Magnetic moments of Hg2Mn3VO8 (P-1)

The starting structure is that of V2AlO4 (R-3m), with the V on one of its sites replaced by Mn, and Al replaced by Hg.

VASP relaxed the atoms and the lattice in PBE+U, with PBE PAW potentials (O, V_pv, Mn_pv, Hg), a 520 eV cutoff, Gaussian smearing of 0.05 eV, U = 3.25 eV on V d, U = 3.9 eV on Mn d and 5×5×5 k-points along the computed cell's own vectors. r2SCAN was run once at that geometry, with no U, from the same starting spins. The spins are collinear and spin–orbit coupling is left out, so no moment has an orbital part. An atom's moment is the part within a sphere round it, so the atoms' moments needn't add up to the cell's. In a test, such moments on V to Ni lay typically 0.2 to 0.4 μB from measured ordered moments. In a test, a search of spin orders like the one below ended with antiparallel spins for three in four known antiferromagnets, and with parallel ones for seven in eight ferromagnets.

Computing times, on virtual CPUs of a shared server
Method | k-points | Work | Runs | Total CPU time
PBE+U (VASP) | 5×5×5 | 1 cell of 14 atoms, relaxed | 25 | 15 h
r2SCAN (VASP) | 5×5×5 | 1 cell of 14 atoms, fixed geometry | 1 | 71 min
A total includes any relaxation, mostly from another method's geometry, and further runs for band edges, spin states, other properties or references, whose cells and meshes can differ.

The PBE+U formation energy is against the pure elements, each relaxed by the same method but with no U on V or Mn. It includes the fitted corrections of Wang et al. (2021) that the Materials Project uses: −0.687 eV for each O, −1.700 eV for each V and −1.668 eV for each Mn. In a test on known compounds, such values lay typically 0.05 eV per atom from measured enthalpies, and over 0.18 in one case of ten. It doesn't show whether the crystal is stable against other compounds.

Net spin moment of the 14-atom cell: PBE+U gives 14.00 μB, r2SCAN gives 13.98 μB
Formation energy: PBE+U gives −1.706 eV/atom
Volume: PBE+U gives 12.97 Å³ per atom

In PBE+U the state given has parallel spins, and a gap at the computed k-points. Its spins started with sizes of 3 μB on V and 5 μB on Mn. The crystal was first relaxed from a start with parallel spins, and two other patterns of signs were then tried at that geometry. The first state was taken further. The nearest other had antiparallel spins that don't cancel, with a net moment of 3.88 μB for this cell, and lay 11 meV per atom of Mn or V above it. An order that wasn't tried may lie lower. While the symmetry was kept, the lowest of these states had partly filled d levels and no gap. So it was relaxed again with no symmetry, which lets the d orbitals fill otherwise. That lowered it by 40 meV per atom, and gave the structure and values here. The orders weren't compared again. Any distortions of under 0.02 Å were then averaged out. The crystal started in the space group R-3m and ended in P-1. That change may belong to this one state at 0 K, and need not be seen in a sample.

The crystal is triclinic (P-1). Its 14-atom cell in JSON:
{"lattice_angstrom": [[3.1421, 1.9996, 5.1869], [-3.1504, 1.8651, 5.2391], [-0.1205, -3.635, 5.1323]], "species": ["O", "O", "O", "O", "O", "O", "O", "O", "V", "Mn", "Mn", "Mn", "Hg", "Hg"], "fractional": [[0.1996, 0.7968, 0.7483], [0.1864, 0.2511, 0.8153], [0.2305, 0.7924, 0.1975], [0.2041, 0.2221, 0.2453], [0.8116, 0.7451, 0.1857], [0.7984, 0.1995, 0.2528], [0.7675, 0.2038, 0.8036], [0.7939, 0.7741, 0.7558], [0.999, 0.9981, 0.0005], [0.999, 0.4981, 0.0005], [0.499, 0.9981, 0.0005], [0.999, 0.9981, 0.5005], [0.6252, 0.6466, 0.6133], [0.3727, 0.3496, 0.3878]]}

Spin moments in μB, in the same order of atoms:
PBE+U: −0.01 −0.02 −0.01 −0.06 −0.02 −0.01 −0.01 −0.06 1.16 3.97 4.57 3.94 0.03 0.03
r2SCAN: 0.03 0.02 −0.01 −0.01 0.02 0.03 −0.01 −0.01 1.21 3.85 4.42 3.80 0.04 0.04